Trigonal TiMoVO6 from first principles

This crystal was derived from TiMoTaO6 (P-31c) by replacing Ta by V.

How was it computed?
VASP relaxed the cell in r2SCAN, with PBE PAW potentials (O, Ti_sv, V_sv, Mo_sv), a 520 eV cutoff, Gaussian smearing of 0.1 eV. A copy was also relaxed with PBEsol (VASP) and the machine-learned potential MACE-MPA-0.

Computing times, on virtual CPUs of a shared AMD EPYC server
Method | k-points | One run
r2SCAN (VASP) | 8×8×4 | 5 min on 16 CPUs
PBEsol (VASP) | 8×8×4 | 3.6 min on 12 CPUs
TASK (VASP) | 8×8×4 | 20 min on 12 CPUs
HSE06 (VASP) | 4×4×2 | 57 min on 16 CPUs
MACE-MPA-0 | n/a | under 1 s on 1 CPU
One run is the wall time to compute the 18-atom cell from scratch, at fixed geometry with those k-points, plus any analysis of its bands, orbitals and charges, which differs between methods.

r2SCAN tends to overstate a metal's moments. Bulk TiMoVO6 was computed with parallel spins. At its relaxed geometry under PBEsol, the lower of two antiparallel starts ends about 25 meV per magnetic atom higher, and no other order was tried.

Where are the atoms?
data_TiMoVO6
_symmetry_space_group_name_H-M 'P-31c'
_symmetry_Int_Tables_number 163
_cell_length_a 4.931
_cell_length_b 4.931
_cell_length_c 8.811
_cell_angle_alpha 90
_cell_angle_beta 90
_cell_angle_gamma 120
loop_
_atom_site_label
_atom_site_fract_x
_atom_site_fract_y
_atom_site_fract_z
O1 0.3308 0.0011 0.1288
Ti1 0.3333 0.6667 0.25
Mo1 0 0 0
V1 0.6667 0.3333 0.25

What is known of its stability?
At 0 K, MACE-MPA-0 finds no imaginary vibration in a supercell of 72 atoms.

What does the calculation predict?
Property | r2SCAN | PBEsol | MACE-MPA-0
Formation energy (eV/atom) | −2.670 | −2.482 | n/a
Spin moment per atom (μB) | 0.33 | 0.32 | n/a
Volume per atom (Å³) | 10.31 | 10.15 | 11.03
Bulk modulus (GPa) | n/a | n/a | 187

It has no band gap in r2SCAN, and the states at the Fermi level are mainly V d and Mo d. PBEsol+DMFT in the program w2dynamics has no result, as it moved more charge than its fixed density allows.